Crystal record: CrNbC2 (P-6m2)

CrNbC2 was derived from TiNbC2 (P-6m2; itself made from NbN by substitution) by replacing Ti by Cr.

Method
We optimised the atoms and lattice with plane-wave PBE in our DFT code, keeping the symmetry. For comparison we relaxed it with the machine-learned potential PET-OMat-S.

Computing times, on virtual CPUs of a shared Intel Xeon (Granite Rapids) server
Method | k-points | One run
PBE (our DFT code) | 13×13×6 | 13 s on 1 CPU
r2SCAN (VASP) | 13×13×6 | not given
PET-OMat-S | n/a | under 1 s on 1 CPU
One run is the wall time to compute the 4-atom cell from scratch, at fixed geometry with those k-points, plus any analysis of its bands, orbitals and charges, which differs between methods.

The density of states is a broadened average over interpolated bands, and can be 20% or more from the value at the Fermi level itself. The properties listed below are for a state with no moment on Cr. The formation energy's elemental references include diamond-cubic C. The Fermi velocity is from interpolated bands, which at times puts it 10 to 20% too low.

Properties
Formation energy (eV/atom): PBE gives −0.047, PET-OMat-S gives −0.030
Volume per atom (Å³): PBE gives 9.99, PET-OMat-S gives 9.99
Bulk modulus (GPa): PET-OMat-S gives 288
Density of states at E_F (states/eV per atom): PBE gives 0.58
Highest phonon at Γ (cm⁻¹): PBE gives 661, PET-OMat-S gives 695
Mean Fermi velocity (10⁵ m/s): PBE gives 3.0

It has no band gap in PBE, and the states at the Fermi level are mainly Nb d and Cr d.

Stability
At 0 K, PBE finds no imaginary vibration at the zone centre.

Structure
The crystal is hexagonal (P-6m2). Its primitive cell in extended XYZ format, in Å:
4
Lattice="2.9029 0 0 -1.4514 2.514 0 0 0 5.4752" pbc="T T T"
C 0 1.676 3.955
C 0 1.676 1.52
Cr 1.451 0.838 2.738
Nb 1.451 0.838 0